Computed properties of ZrTiAu8 (P4/m)

ZrTiAu8 was derived from TiAu4 (I4/m) by replacing 50% of the Ti by Zr in an ordered pattern.

How was it computed?
Structure relaxed by r2SCAN in our DFT code. Relaxed separately: the hybrid HSE06 (our DFT code), PBEsol (our DFT code) and the hybrid HISS+SOC (our DFT code).

Computing times, on virtual CPUs of a shared AMD EPYC server
Method | k-points | One run
r2SCAN (our DFT code) | 8×5×5 | 69 s on 1 CPU
r2SCAN (VASP) | 8×5×5 | not given
PBEsol (our DFT code) | 8×5×5 | 48 s on 1 CPU
r2SCAN+rVV10 (VASP) | 8×5×5 | not given
HISS+SOC (our DFT code) | 8×5×5 | 5.7 min on 16 CPUs
HSE06 (our DFT code) | 8×5×5 | 61 s on 8 CPUs
PBEsol+DMFT (w2dynamics) | 8×6×6 | not given
One run is the wall time to compute the 10-atom cell from scratch, at fixed geometry with those k-points, plus any analysis of its bands, orbitals and charges, which differs between methods. DMFT's k-points and times are for primitive cells, which can have fewer atoms, and one run covers its bands and all the iterations of its loop.

HSE06 tends to make a metal's bands too wide and its moments too large, so a GGA is often nearer to measurement. HISS+SOC tends to make a metal's bands too wide and its moments too large, so a GGA is often nearer to measurement. HISS is a doubly range-separated hybrid on PBE, with exact exchange only at middle range. The density of states is a broadened average over interpolated bands, and can be 20% or more from the value at the Fermi level itself.

What does the calculation predict?
Formation energy (eV/atom): r2SCAN gives −0.380, HSE06 gives −0.353, PBEsol gives −0.397
Volume per atom (Å³): r2SCAN gives 17.50, HSE06 gives 17.43, PBEsol gives 17.03, HISS+SOC gives 17.17
Bulk modulus (GPa): PBEsol gives 175
Density of states within 0.4 eV of E_F (states/eV per atom): r2SCAN gives 0.54, HSE06 gives 0.38, PBEsol gives 0.58, HISS+SOC gives 0.32
Shear modulus (GPa): PBEsol gives 47
Debye temperature from elasticity (K): PBEsol gives 219

It has no band gap in r2SCAN. It has none in HISS+SOC or HSE06 either. The force field EAM disagrees on the shear modulus, giving 20 GPa. Dynamical mean-field theory (PBEsol+DMFT in w2dynamics; U = 3.7 eV and J = 0.57 eV on Ti d) describes the paramagnet at 600 K. Such results depend on U and J. The paramagnet is a Fermi liquid. It has a mass enhancement of 1.2 and no large unscreened d moment.

What is known of its stability?
At 0 K, r2SCAN finds no imaginary vibration at the zone centre.

Where are the atoms?
The crystal is tetragonal (P4/m). Its primitive cell in extended XYZ format, in Å:
10
Lattice="0 0 -4.0329 0 6.5874 0 6.5874 0 0" pbc="T T T"
Zr 0 0 0
Ti 3.294 3.294 -2.016
Au 2.615 1.379 0
Au 5.871 4.616 -2.016
Au 0.717 1.971 -2.016
Au 3.972 5.209 0
Au 1.379 3.972 0
Au 4.616 0.717 -2.016
Au 1.971 5.871 -2.016
Au 5.209 2.615 0